SnIn2Se2Te2 (Imm2)

SnIn2Se2Te2 was modelled from SnSb2Se2Te2 (Imm2; itself made from GeSb2Te4 by substitution) by replacing Sb by In.

Method
VASP relaxed the cell in r2SCAN, with PBE PAW potentials (Se, In_d, Sn_d, Te), a 450 eV cutoff, Gaussian smearing of 0.1 eV. A copy was also relaxed with PBEsol (GPAW) and the machine-learned potential PET-MAD-S 1.6.

Computing times, on virtual CPUs of a shared Intel Xeon server
Method | k-points | One run
r2SCAN (VASP) | 9×9×9 | not given
r2SCAN (GPAW) | 9×9×9 | 6.4 min on 8 CPUs
PBEsol (GPAW) | 9×9×9 | 2.8 min on 6 CPUs
HSE06 (VASP) | 5×5×5 | not given
PET-MAD-S 1.6 | n/a | under 1 s on 1 CPU
One run is the wall time to compute the 7-atom cell from scratch, at fixed geometry with those k-points, plus any analysis of its bands, orbitals and charges, which differs between methods.

A machine-learned potential finds that this structure, once disturbed, distorts and gains at least 61 meV per atom. The density of states is a broadened average over interpolated bands, and can be 20% or more from the value at the Fermi level itself.

Properties
Method | Formation energy (eV/atom) | Volume per atom (Å³) | Density of states at E_F (states/eV per atom)
r2SCAN | −0.354 | 29.31 | 0.30
PBEsol | −0.263 | 28.14 | 0.34
PET-MAD-S 1.6 | −0.375 | 29.56 | n/a

It has no band gap in r2SCAN.

Stability
At 0 K, PET-MAD-S 1.6 finds it unstable, with imaginary vibration at the zone centre (down to 72i cm⁻¹).

Structure
The crystal is orthorhombic (Imm2). Its primitive cell in fractional coordinates:
a, b, c = 7.124, 7.124, 7.124 Å; α, β, γ = 131.14°, 129.53°, 72.88°
Se 0.9913 0.4913 0.5
Se 0.7477 0.7477 0
Sn 0.9906 0.9906 0
In 0.5119 0.5119 0
In 0.7559 0.2559 0.5
Te 0.254 0.254 0
Te 0.4985 0.9985 0.5